Trigonal HfMoCAs from first principles

This crystal was modelled from HfMoCN (P3m1; itself made from TaN by substitution) by replacing N by As.

The geometry is from LDA (VASP, 520 eV cutoff) under symmetry constraints. Values from the machine-learned potential PET-OMAD-S follow a separate relaxation.

Computing times, on virtual CPUs of a shared server
Method | k-points | One run
LDA (VASP) | 14×14×6 | 2.4 min on 1 CPU
r2SCAN (VASP) | 14×14×6 | 13 min on 1 CPU
PET-OMAD-S | n/a | under 1 s on 1 CPU
One run is the wall time to compute the 4-atom cell from scratch, at fixed geometry with those k-points, plus any analysis of its bands, orbitals and charges, which differs between methods.

The density of states is a broadened average over interpolated bands, and can be 20% or more from the value at the Fermi level itself. The formation energy's elemental references include diamond-cubic C. The Fermi velocity is from interpolated bands, which at times puts it 10 to 20% too low.

data_HfMoCAs
_symmetry_space_group_name_H-M 'P3m1'
_symmetry_Int_Tables_number 156
_cell_length_a 3.129
_cell_length_b 3.129
_cell_length_c 6.556
_cell_angle_alpha 90
_cell_angle_beta 90
_cell_angle_gamma 120
loop_
_atom_site_label
_atom_site_fract_x
_atom_site_fract_y
_atom_site_fract_z
C1 0 0 0.0173
As1 0 0 0.479
Mo1 0.3333 0.6667 0.2119
Hf1 0.3333 0.6667 0.7919

At 0 K, PET-OMAD-S finds no imaginary vibration in a supercell of 16 atoms.

Property | LDA | PET-OMAD-S
Formation energy (eV/atom) | −0.385 | n/a
Volume per atom (Å³) | 13.90 | 14.08
Bulk modulus (GPa) | n/a | 192
Density of states at E_F (states/eV per atom) | 0.46 | n/a
Mean Fermi velocity (10⁵ m/s) | 3.4 | n/a

It has no band gap in LDA, and the states at the Fermi level are mainly Hf d and Mo d.